Computed properties of V5Mn3 (P4/mmm)

This crystal was derived from Ta5Mn3 (P4/mmm) by replacing Ta by Zr, then replacing Zr by V.

PBEsol: plane-wave DFT (VASP), gave the structure
PET-OMat-S: machine-learned potential, relaxed for itself
r2SCAN: meta-GGA DFT (VASP), at the PBEsol geometry

Computing times, on virtual CPUs of a shared Intel Xeon server
Method | k-points | One run
PBEsol (VASP) | 12×12×3 | 70 s on 4 CPUs
r2SCAN (VASP) | 12×12×3 | 4.1 min on 2 CPUs
PET-OMat-S | n/a | under 1 s on 1 CPU
One run is the wall time to compute the 8-atom cell from scratch, at fixed geometry with those k-points, plus any analysis of its bands, orbitals and charges, which differs between methods.

The properties listed below are for a state with no moment on Mn. The formation energy's elemental references include antiferromagnetic fcc Mn. Optical values are for the mean permittivity over polarisations, from direct transitions, broadened by 0.1 eV or more, and lack excitons, local fields and phonons. They have a k-mesh of their own (18×18×4), which can leave them a few per cent off. Free electrons have Gaussian fillings of 0.2 eV here, and an assumed damping of 0.1 eV. In tests on known metals, the reflectance of orange or red light was typically 5 points off, but up to 30 in coloured ones such as copper and gold. In tests on known crystals, the index and extinction at 193 nm were typically 0.1 off, and at times 0.6. The density of states is a broadened average over interpolated bands, and can be 20% or more from the value at the Fermi level itself.

Property | Method and value
Formation energy (eV/atom) | PBEsol gives −0.284, PET-OMat-S gives −0.262
Volume per atom (Å³) | PBEsol gives 11.78, PET-OMat-S gives 12.21
Reflectance at 589 nm (%) | PBEsol gives 65.1, r2SCAN gives 62.4
Refractive index at 589 nm | PBEsol gives 4.55, r2SCAN gives 4.66
Extinction coefficient at 193 nm | PBEsol gives 2.46, r2SCAN gives 2.67
Bulk modulus (GPa) | PET-OMat-S gives 215
Density of states at E_F (states/eV per atom) | PBEsol gives 0.43, r2SCAN gives 0.38

It has no band gap in PBEsol, and the states at the Fermi level are mainly V d and Mn d.

At 0 K, PET-OMat-S finds no imaginary vibration in a supercell of 32 atoms.

Tetragonal, P4/mmm (No. 123), with a = 2.855 Å, c = 11.559 Å
Mn 1b (0, 0, 1/2), 2h (1/2, 1/2, 0.1230)
V 1a (0, 0, 0), 2g (0, 0, 0.2439), 2h (1/2, 1/2, 0.3783)